Relaxed structures: HfTa5C6

One point defect at a time was put into HfTa5C6: Ta vacancy (site 1 of 3); Hf-on-Ta antisite (site 2 of 3). The perfect cell has 48 atoms. Its lattice was held, and the atoms relaxed.

HfTa5C6 (P4/mmm), relaxed in r2SCAN:
{"group": "P4/mmm", "cell": {"a": 3.176, "c": 13.438}, "sites": [["C", "1b", 0, 0, 0.5], ["C", "1c", 0.5, 0.5, 0], ["C", "2g", 0, 0, 0.1661], ["C", "2h", 0.5, 0.5, 0.33], ["Hf", "1d", 0.5, 0.5, 0.5], ["Ta", "1a", 0, 0, 0], ["Ta", "2g", 0, 0, 0.3319], ["Ta", "2h", 0.5, 0.5, 0.1648]]}

HfTa5C6 (P4/mmm), relaxed in PBEsol:
{"group": "P4/mmm", "cell": {"a": 3.159, "c": 13.369}, "sites": [["C", "1b", 0, 0, 0.5], ["C", "1c", 0.5, 0.5, 0], ["C", "2g", 0, 0, 0.1661], ["C", "2h", 0.5, 0.5, 0.3302], ["Hf", "1d", 0.5, 0.5, 0.5], ["Ta", "1a", 0, 0, 0], ["Ta", "2g", 0, 0, 0.3321], ["Ta", "2h", 0.5, 0.5, 0.1649]]}

A neutral Ta vacancy (site 1 of 3) in HfTa5C6 (P4/mmm), 48-atom cell, relaxed in r2SCAN:
{"group": "I4/mmm", "cell": {"a": 6.353, "c": 26.876}, "sites": [["C", "4d", 0, 0.5, 0.25], ["C", "4e", 0, 0, 0.0838], ["C", "4e", 0, 0, 0.2506], ["C", "4e", 0, 0, 0.4179], ["C", "8g", 0, 0.5, 0.0827], ["C", "8h", 0.2442, 0.2442, 0.5], ["C", "16m", 0.2498, 0.2498, 0.3357], ["Hf", "8f", 0.25, 0.25, 0.25], ["Ta", "2b", 0, 0, 0.5], ["Ta", "4c", 0, 0.5, 0], ["Ta", "4e", 0, 0, 0.1678], ["Ta", "4e", 0, 0, 0.3355], ["Ta", "8g", 0, 0.5, 0.1653], ["Ta", "16m", 0.2422, 0.2422, 0.0804]]}

A neutral Ta vacancy (site 1 of 3) in HfTa5C6 (P4/mmm), 48-atom cell, relaxed in PBEsol:
{"group": "I4/mmm", "cell": {"a": 6.318, "c": 26.739}, "sites": [["C", "4d", 0, 0.5, 0.25], ["C", "4e", 0, 0, 0.0835], ["C", "4e", 0, 0, 0.2506], ["C", "4e", 0, 0, 0.4179], ["C", "8g", 0, 0.5, 0.0827], ["C", "8h", 0.2456, 0.2456, 0.5], ["C", "16m", 0.2499, 0.2499, 0.3355], ["Hf", "8f", 0.25, 0.25, 0.25], ["Ta", "2b", 0, 0, 0.5], ["Ta", "4c", 0, 0.5, 0], ["Ta", "4e", 0, 0, 0.1676], ["Ta", "4e", 0, 0, 0.3353], ["Ta", "8g", 0, 0.5, 0.1656], ["Ta", "16m", 0.2435, 0.2435, 0.0808]]}

A neutral Hf-on-Ta antisite (site 2 of 3) in HfTa5C6 (P4/mmm), 48-atom cell, relaxed in r2SCAN:
{"group": "I4mm", "cell": {"a": 6.353, "c": 26.876}, "sites": [["C", "2a", 0, 0, 0.0846], ["C", "2a", 0, 0, 0.2489], ["C", "2a", 0, 0, 0.4161], ["C", "2a", 0, 0, 0.5852], ["C", "2a", 0, 0, 0.7502], ["C", "2a", 0, 0, 0.915], ["C", "4b", 0, 0.5, 0.0849], ["C", "4b", 0, 0.5, 0.2499], ["C", "4b", 0, 0.5, 0.4152], ["C", "8c", 0.2476, 0.2476, 0.833], ["C", "8c", 0.2499, 0.2499, 0.5001], ["C", "8c", 0.2499, 0.2499, 0.1669], ["Hf", "2a", 0, 0, 0.3325], ["Hf", "2a", 0, 0, 0.5004], ["Hf", "2a", 0, 0, 0.9999], ["Hf", "4b", 0, 0.5, 0.0001], ["Ta", "2a", 0, 0, 0.1671], ["Ta", "2a", 0, 0, 0.6676], ["Ta", "2a", 0, 0, 0.8325], ["Ta", "4b", 0, 0.5, 0.1674], ["Ta", "4b", 0, 0.5, 0.3324], ["Ta", "8c", 0.2484, 0.2484, 0.7498], ["Ta", "8c", 0.2494, 0.2494, 0.9161], ["Ta", "8c", 0.2495, 0.2495, 0.0841]]}

A neutral Hf-on-Ta antisite (site 2 of 3) in HfTa5C6 (P4/mmm), 48-atom cell, relaxed in PBEsol:
{"group": "I4mm", "cell": {"a": 6.318, "c": 26.739}, "sites": [["C", "2a", 0, 0, 0.0845], ["C", "2a", 0, 0, 0.2489], ["C", "2a", 0, 0, 0.4162], ["C", "2a", 0, 0, 0.5851], ["C", "2a", 0, 0, 0.7502], ["C", "2a", 0, 0, 0.9151], ["C", "4b", 0, 0.5, 0.0848], ["C", "4b", 0, 0.5, 0.2499], ["C", "4b", 0, 0.5, 0.4153], ["C", "8c", 0.2476, 0.2476, 0.833], ["C", "8c", 0.2499, 0.2499, 0.5001], ["C", "8c", 0.2499, 0.2499, 0.1669], ["Hf", "2a", 0, 0, 0.3326], ["Hf", "2a", 0, 0, 0.5004], ["Hf", "2a", 0, 0, 0.9999], ["Hf", "4b", 0, 0.5, 0.0001], ["Ta", "2a", 0, 0, 0.167], ["Ta", "2a", 0, 0, 0.6675], ["Ta", "2a", 0, 0, 0.8325], ["Ta", "4b", 0, 0.5, 0.1674], ["Ta", "4b", 0, 0.5, 0.3325], ["Ta", "8c", 0.2488, 0.2488, 0.7498], ["Ta", "8c", 0.2495, 0.2495, 0.9162], ["Ta", "8c", 0.2496, 0.2496, 0.0839]]}
